Relaxed structures: La2PbSnO6

In La2PbSnO6, every Sn atom was replaced by Ti or Hf. Each began in the structure of La2PbSnO6, and the atoms and the lattice relaxed within its symmetry.

La2PbSnO6 (P4/mmm), unstable to distortion according to a learned potential, relaxed in r2SCAN (VASP):
{"group": "P4/mmm", "cell": {"a": 4.251, "c": 8.493}, "sites": [["La", "2h", 0.5, 0.5, 0.2512], ["O", "2e", 0, 0.5, 0.5], ["O", "2f", 0, 0.5, 0], ["O", "2g", 0, 0, 0.2333], ["Pb", "1b", 0, 0, 0.5], ["Sn", "1a", 0, 0, 0]]}

La2PbTiO6 (P4/mmm), unstable to distortion according to a learned potential, relaxed in r2SCAN (VASP):
{"group": "P4/mmm", "cell": {"a": 4.176, "c": 8.268}, "sites": [["La", "2h", 0.5, 0.5, 0.2231], ["O", "2e", 0, 0.5, 0.5], ["O", "2f", 0, 0.5, 0], ["O", "2g", 0, 0, 0.2261], ["Pb", "1b", 0, 0, 0.5], ["Ti", "1a", 0, 0, 0]]}

La2PbTiO6 (P4/mmm), unstable to distortion according to a learned potential, relaxed in PBEsol (VASP):
{"group": "P4/mmm", "cell": {"a": 4.148, "c": 8.221}, "sites": [["La", "2h", 0.5, 0.5, 0.2217], ["O", "2e", 0, 0.5, 0.5], ["O", "2f", 0, 0.5, 0], ["O", "2g", 0, 0, 0.2263], ["Pb", "1b", 0, 0, 0.5], ["Ti", "1a", 0, 0, 0]]}

La2PbHfO6 (P4/mmm), unstable to distortion according to a learned potential, relaxed in r2SCAN (VASP) (doubtful):
{"group": "P4/mmm", "cell": {"a": 4.222, "c": 8.598}, "sites": [["Hf", "1a", 0, 0, 0], ["La", "2h", 0.5, 0.5, 0.2536], ["O", "2e", 0, 0.5, 0.5], ["O", "2f", 0, 0.5, 0], ["O", "2g", 0, 0, 0.2327], ["Pb", "1b", 0, 0, 0.5]]}

La2PbHfO6 (P4/mmm), unstable to distortion according to a learned potential, relaxed in PBEsol (VASP):
{"group": "P4/mmm", "cell": {"a": 4.204, "c": 8.535}, "sites": [["Hf", "1a", 0, 0, 0], ["La", "2h", 0.5, 0.5, 0.2504], ["O", "2e", 0, 0.5, 0.5], ["O", "2f", 0, 0.5, 0], ["O", "2g", 0, 0, 0.2337], ["Pb", "1b", 0, 0, 0.5]]}
